Orthorhombic ZrTiNi2Ge2 from first principles

ZrTiNi2Ge2 was built from HfNiGe (Pnma) by replacing 50% of the Hf by Zr in an ordered pattern, then replacing Hf by Ti.

Structure relaxed by r2SCAN in the program VASP. Relaxed separately: PBEsol (VASP) and the machine-learned potential SevenNet-0.

Computing times, on virtual CPUs of a shared Intel Xeon server
Method | k-points | One run
r2SCAN (VASP) | 5×8×4 | 3.3 min on 12 CPUs
PBEsol (VASP) | 5×8×4 | 2.3 min on 4 CPUs
SevenNet-0 | n/a | under 1 s on 1 CPU
One run is the wall time to compute the 12-atom cell from scratch, at fixed geometry with those k-points, plus any analysis of its bands, orbitals and charges, which differs between methods.

The properties listed below are for a state with no moment on Ni. The density of states is a broadened average over interpolated bands, and can be 20% or more from the value at the Fermi level itself. A review of the runs doubts the density of states, as the average over energy may be far from the value at the Fermi level itself, and can even change the other way.

{"space_group": "Pmn21 (No. 31)", "abc_angstrom": [3.806, 6.405, 7.221], "angles": [90, 90, 90], "sites": [["Ni", "2a", 0, 0.8838, 0.4407], ["Ni", "2a", 0, 0.3932, 0.0613], ["Ge", "2a", 0, 0.0233, 0.1159], ["Ge", "2a", 0, 0.5038, 0.3801], ["Ti", "2a", 0, 0.773, 0.8123], ["Zr", "2a", 0, 0.2672, 0.6897]]}

At 0 K, SevenNet-0 finds no imaginary vibration in a supercell of 48 atoms.

Method | Formation energy (eV/atom) | Volume per atom (Å³) | Bulk modulus (GPa) | Density of states within 0.4 eV of E_F (states/eV per atom)
r2SCAN | −0.760 | 14.67 | n/a | 0.47
PBEsol | −0.793 | 14.41 | n/a | 0.52
SevenNet-0 | −0.752 | 14.96 | 152 | n/a

It has no band gap in r2SCAN, and the states at the Fermi level are mainly Ni d and Ti d.